Relaxed structures: LiAgTa2O6

In LiAgTa2O6, one Ta atom in 8 (site 1 of 2) was replaced by Ti, Mo or W. All runs used one cell of 40 atoms, in which the atoms and the lattice relaxed.

Ti substituting for Ta (site 1 of 2) in LiAgTa2O6 (R3), 1 in 8, spin-polarized, relaxed in PBEsol (VASP):
{"group": "R3", "cell": {"a": 10.637, "c": 13.843}, "sites": [["Ag", "3a", 0, 0, 0.2209], ["Ag", "9b", 0.1667, 0.8275, 0.5893], ["Li", "3a", 0, 0, 0.7125], ["Li", "9b", 0.008, 0.5042, 0.7133], ["O", "9b", 0.028, 0.1673, 0.4252], ["O", "9b", 0.0285, 0.6686, 0.4266], ["O", "9b", 0.0458, 0.3758, 0.9277], ["O", "9b", 0.0491, 0.8781, 0.9294], ["O", "9b", 0.1284, 0.6726, 0.9295], ["O", "9b", 0.1404, 0.4723, 0.4248], ["O", "9b", 0.1622, 0.1207, 0.5954], ["O", "9b", 0.1665, 0.0295, 0.0919], ["Ta", "3a", 0, 0, 0.4979], ["Ta", "9b", 0.0014, 0.4994, 0.4976], ["Ta", "9b", 0.0018, 0.5015, 0.0045], ["Ti", "3a", 0, 0, 0.9975]]}

Mo substituting for Ta (site 1 of 2) in LiAgTa2O6 (R3), 1 in 8, spin-polarized, relaxed in PBEsol (VASP):
40
Lattice="-0.001 -6.1615 -4.6106 5.3356 3.0795 -4.6077 5.3395 -3.0805 4.6115" pbc="T T T"
O 3.226 -3.097 -5.851
O 6.39 -4.884 -5.848
O 6.366 -1.252 -5.838
Li 5.335 -3.075 -5.238
O 1.535 -6.587 -3.599
O 6.901 -6.616 -3.591
O 4.938 -4.574 -3.603
O 10.274 -4.624 -3.586
O 1.485 -2.667 -3.59
O 6.826 -2.673 -3.601
O 4.235 -1.991 -3.61
O 7.616 0.048 -3.584
O 4.199 1.964 -3.592
Ag 2.667 -4.616 -3.456
Ag 7.998 -4.615 -3.464
Ag 5.334 -0.007 -3.453
Ta 2.674 -7.693 -2.301
Ta 5.333 -3.079 -2.256
Ta 10.664 -3.077 -2.307
O 3.248 -6.116 -1.277
O 9.01 -3.364 -1.277
O 3.737 0.25 -1.274
O 6.412 -8.049 -1.211
O 6.356 -4.376 -1.246
O 3.694 -3.312 -1.25
O 0.481 -1.535 -1.214
O 5.946 -1.539 -1.25
O 9.082 0.345 -1.203
Li 5.305 -6.153 -0.668
Li 8.004 -1.551 -0.678
Li 2.672 -1.521 -0.659
Ta 2.648 -4.624 -0.07
Ta 8.021 -4.627 -0.073
Ta 5.331 0.022 -0.071
O 4.23 -5.064 0.996
O 7.607 -3.044 1.004
O 4.169 -1.128 1.004
Ag 5.332 -3.079 1.143
Ta 7.989 -1.551 2.312
Mo 5.33 -3.089 4.568

W substituting for Ta (site 1 of 2) in LiAgTa2O6 (R3), 1 in 8, spin-polarized, relaxed in PBEsol (VASP):
{"group": "R3", "cell": {"a": 10.692, "c": 13.829}, "sites": [["Ag", "3a", 0, 0, 0.2531], ["Ag", "9b", 0.0011, 0.4996, 0.2503], ["Li", "3a", 0, 0, 0.7109], ["Li", "9b", 0.1658, 0.8272, 0.0492], ["O", "9b", 0.0026, 0.199, 0.7556], ["O", "9b", 0.0256, 0.166, 0.4237], ["O", "9b", 0.0324, 0.6719, 0.4265], ["O", "9b", 0.047, 0.8803, 0.9275], ["O", "9b", 0.0499, 0.3789, 0.9256], ["O", "9b", 0.1224, 0.6709, 0.9284], ["O", "9b", 0.1616, 0.118, 0.5941], ["O", "9b", 0.1661, 0.0397, 0.088], ["Ta", "3a", 0, 0, 0.4965], ["Ta", "9b", 0.0016, 0.5021, 0.5015], ["Ta", "9b", 0.1679, 0.8321, 0.3385], ["W", "3a", 0, 0, 0.0068]]}
